Relaxed structures: Rh5Cu

Films of Rh5Cu with (010) faces were cut to different thicknesses. Each has the bulk's composition, and bare surfaces. The in-plane lattice was held at the bulk's, and all atoms relaxed.

Rh5Cu (C2/m), relaxed in r2SCAN+D3(BJ)-ATM:
{"group": "C2/m", "cell": {"a": 8.41, "b": 3.768, "c": 5.34, "beta": 108.59}, "sites": [["Cu", "2c", 0, 0, 0.5], ["Rh", "2a", 0, 0, 0], ["Rh", "4i", 0.1672, 0.5, 0.3352], ["Rh", "4i", 0.1675, 0.5, 0.8331]]}

The (010) surface of Rh5Cu (C2/m), 3.8 Å film, relaxed in r2SCAN:
12
Lattice="8.419 -0.0033 0 -1.692 5.0761 0 0 0 14.8776" pbc="T T F"
Cu 4.209 -0.002 6.466
Rh 6.768 0.894 6.574
Rh 0.812 1.712 6.617
Rh 3.363 2.536 6.565
Rh 5.915 3.36 6.617
Rh -0.041 4.179 6.574
Rh 0 0 8.313
Rh 2.551 0.824 8.261
Rh 5.015 1.639 8.304
Rh 1.712 3.434 8.304
Rh 4.176 4.249 8.261
Cu -0.846 2.538 8.411

The (010) surface of Rh5Cu (C2/m), 3.8 Å film, relaxed in PBEsol:
12
Lattice="8.3788 0 0 -1.6819 5.0485 0 0 0 14.8776" pbc="T T F"
Cu 4.189 0 6.474
Rh 6.738 0.887 6.582
Rh 0.806 1.699 6.615
Rh 3.348 2.524 6.555
Rh 5.89 3.349 6.615
Rh -0.041 4.162 6.582
Rh 0 0 8.322
Rh 2.542 0.825 8.262
Rh 4.99 1.637 8.296
Rh 1.707 3.411 8.296
Rh 4.155 4.224 8.262
Cu -0.841 2.524 8.404

The (010) surface of Rh5Cu (C2/m), 3.8 Å film, relaxed in r2SCAN+D3(BJ)-ATM:
12
Lattice="8.403 -0.0027 0 -1.6885 5.0662 0 0 0 14.8776" pbc="T T F"
Cu 4.202 -0.001 6.47
Rh 6.753 0.89 6.573
Rh 0.811 1.708 6.612
Rh 3.357 2.532 6.564
Rh 5.904 3.356 6.612
Rh -0.038 4.174 6.573
Rh 0 0 8.314
Rh 2.546 0.824 8.266
Rh 5.007 1.639 8.305
Rh 1.707 3.424 8.305
Rh 4.168 4.239 8.266
Cu -0.844 2.533 8.408

The (010) surface of Rh5Cu (C2/m), 5.6 Å film, relaxed in r2SCAN:
18
Lattice="8.419 -0.0033 0 -1.692 5.0761 0 0 0 16.7552" pbc="T T F"
Cu 4.209 -0.002 6.546
Rh 6.764 0.849 6.562
Rh 0.812 1.693 6.582
Rh 3.363 2.536 6.555
Rh 5.915 3.38 6.582
Rh -0.037 4.224 6.562
Rh 0 0 8.378
Rh 2.555 0.851 8.378
Rh 5.074 1.67 8.378
Cu -0.846 2.538 8.378
Rh 1.653 3.403 8.378
Rh 4.172 4.222 8.378
Cu 4.209 -0.002 10.209
Rh 6.764 0.849 10.194
Rh 0.812 1.693 10.174
Rh 3.363 2.536 10.2
Rh 5.915 3.38 10.174
Rh -0.037 4.224 10.194

The (010) surface of Rh5Cu (C2/m), 5.6 Å film, relaxed in PBEsol:
18
Lattice="8.3788 0 0 -1.6819 5.0485 0 0 0 16.7552" pbc="T T F"
Cu 4.189 0 6.552
Rh 6.73 0.849 6.568
Rh 0.811 1.685 6.588
Rh 3.348 2.524 6.561
Rh 5.886 3.363 6.588
Rh -0.033 4.199 6.568
Rh 0 0 8.378
Rh 2.537 0.848 8.378
Rh 5.047 1.664 8.378
Cu -0.841 2.524 8.378
Rh 1.65 3.385 8.378
Rh 4.16 4.201 8.378
Cu 4.189 0 10.203
Rh 6.73 0.849 10.188
Rh 0.811 1.685 10.167
Rh 3.348 2.524 10.194
Rh 5.886 3.363 10.167
Rh -0.033 4.199 10.188

The (010) surface of Rh5Cu (C2/m), 5.6 Å film, relaxed in r2SCAN+D3(BJ)-ATM:
18
Lattice="8.403 -0.0027 0 -1.6885 5.0662 0 0 0 16.7552" pbc="T T F"
Cu 4.202 -0.001 6.549
Rh 6.749 0.847 6.561
Rh 0.81 1.69 6.581
Rh 3.357 2.532 6.554
Rh 5.905 3.373 6.581
Rh -0.034 4.216 6.561
Rh 0 0 8.378
Rh 2.55 0.851 8.378
Rh 5.064 1.667 8.378
Cu -0.844 2.533 8.378
Rh 1.651 3.396 8.378
Rh 4.165 4.213 8.378
Cu 4.202 -0.001 10.207
Rh 6.749 0.847 10.194
Rh 0.81 1.69 10.174
Rh 3.357 2.532 10.201
Rh 5.905 3.373 10.174
Rh -0.034 4.216 10.194

The (010) surface of Rh5Cu (C2/m), 7.5 Å film, relaxed in r2SCAN:
24
Lattice="8.419 -0.0033 0 -1.692 5.0761 0 0 0 18.6328" pbc="T T F"
Cu 4.209 -0.002 6.534
Rh 6.771 0.89 6.547
Rh 3.363 2.536 6.546
Rh -0.044 4.183 6.547
Rh 0.811 1.708 6.577
Rh 5.916 3.365 6.577
Rh 2.534 0.852 8.345
Rh 4.193 4.221 8.345
Rh 0 0 8.361
Rh 5.065 1.689 8.358
Cu -0.846 2.538 8.435
Rh 1.662 3.383 8.358
Cu 4.209 -0.002 10.198
Rh 6.717 0.844 10.275
Rh 0.83 1.684 10.288
Rh 3.363 2.536 10.272
Rh 5.897 3.389 10.288
Rh 0.01 4.229 10.275
Rh 0 0 12.087
Rh 2.552 0.828 12.056
Rh 5.011 1.643 12.086
Cu -0.846 2.538 12.099
Rh 1.716 3.43 12.086
Rh 4.175 4.245 12.056

The (010) surface of Rh5Cu (C2/m), 7.5 Å film, relaxed in PBEsol:
24
Lattice="8.3788 0 0 -1.6819 5.0485 0 0 0 18.6328" pbc="T T F"
Cu 4.189 0 6.545
Rh 6.737 0.883 6.561
Rh 0.808 1.695 6.588
Rh 3.348 2.524 6.559
Rh 5.888 3.353 6.588
Rh -0.04 4.165 6.561
Rh 0 0 8.373
Rh 2.517 0.848 8.352
Rh 5.041 1.68 8.361
Cu -0.841 2.524 8.432
Rh 1.656 3.368 8.361
Rh 4.18 4.201 8.352
Cu 4.189 0 10.201
Rh 6.686 0.844 10.272
Rh 0.832 1.676 10.281
Rh 3.348 2.524 10.26
Rh 5.865 3.372 10.281
Rh 0.011 4.205 10.272
Rh 2.54 0.829 12.045
Rh 4.157 4.219 12.045
Rh 0 0 12.074
Rh 4.991 1.641 12.072
Cu -0.841 2.524 12.088
Rh 1.706 3.408 12.072

The (010) surface of Rh5Cu (C2/m), 7.5 Å film, relaxed in r2SCAN+D3(BJ)-ATM:
24
Lattice="8.403 -0.0027 0 -1.6885 5.0662 0 0 0 18.6328" pbc="T T F"
Cu 4.202 -0.001 6.539
Rh 6.756 0.886 6.549
Rh 3.357 2.532 6.547
Rh -0.042 4.177 6.549
Rh 0.809 1.704 6.579
Rh 5.905 3.359 6.579
Rh 2.529 0.851 8.349
Rh 4.185 4.213 8.349
Rh 0 0 8.364
Rh 5.056 1.686 8.361
Cu -0.844 2.533 8.435
Rh 1.659 3.377 8.361
Cu 4.202 -0.001 10.198
Rh 6.704 0.843 10.272
Rh 0.828 1.681 10.284
Rh 3.357 2.532 10.268
Rh 5.886 3.383 10.284
Rh 0.01 4.221 10.272
Rh 0 0 12.085
Rh 2.548 0.827 12.054
Rh 5.004 1.643 12.084
Cu -0.844 2.533 12.094
Rh 1.711 3.421 12.084
Rh 4.167 4.236 12.054
